Relaxed structures: PtNiSi2

Biaxial strain was applied to PtNiSi2 in the (100) plane. Positive strain is tensile. Indices refer to the conventional cell of the ordered crystal (Pmn21). The atoms and the rest of the lattice relaxed, so that the only stress is the imposed one.

PtNiSi2 (Pmn21), -1.6% biaxial strain in the (100) plane, relaxed in PBE (VASP):
{"group": "Pmn2_1", "cell": {"a": 3.586, "b": 5.318, "c": 5.751}, "sites": [["Ni", "2a", 0, 0.7532, 0.8069], ["Pt", "2a", 0, 0.2574, 0.6859], ["Si", "2a", 0, 0.4214, 0.0919], ["Si", "2a", 0, 0.9257, 0.4152]]}

PtNiSi2 (Pmn21), -0.8% biaxial strain in the (100) plane, relaxed in PBE (VASP):
{"group": "Pmn2_1", "cell": {"a": 3.551, "b": 5.362, "c": 5.797}, "sites": [["Ni", "2a", 0, 0.7526, 0.8064], ["Pt", "2a", 0, 0.2567, 0.6862], ["Si", "2a", 0, 0.4223, 0.0894], ["Si", "2a", 0, 0.9263, 0.418]]}

PtNiSi2 (Pmn21), +0.8% biaxial strain in the (100) plane, relaxed in PBE (VASP):
{"group": "Pmn2_1", "cell": {"a": 3.482, "b": 5.448, "c": 5.891}, "sites": [["Ni", "2a", 0, 0.7515, 0.8053], ["Pt", "2a", 0, 0.2555, 0.6869], ["Si", "2a", 0, 0.4238, 0.0845], ["Si", "2a", 0, 0.9273, 0.4234]]}

PtNiSi2 (Pmn21), +1.6% biaxial strain in the (100) plane, relaxed in PBE (VASP):
{"group": "Pmn2_1", "cell": {"a": 3.443, "b": 5.491, "c": 5.938}, "sites": [["Ni", "2a", 0, 0.751, 0.8048], ["Pt", "2a", 0, 0.255, 0.6871], ["Si", "2a", 0, 0.4243, 0.0821], ["Si", "2a", 0, 0.9278, 0.426]]}

PtNiSi2 (Pmn21), +1.6% biaxial strain in the (100) plane, other dimensions held, relaxed in PBE (VASP):
{"group": "Pmn2_1", "cell": {"a": 3.516, "b": 5.491, "c": 5.938}, "sites": [["Ni", "2a", 0, 0.7495, 0.804], ["Pt", "2a", 0, 0.2534, 0.6884], ["Si", "2a", 0, 0.4264, 0.0843], ["Si", "2a", 0, 0.9279, 0.4234]]}
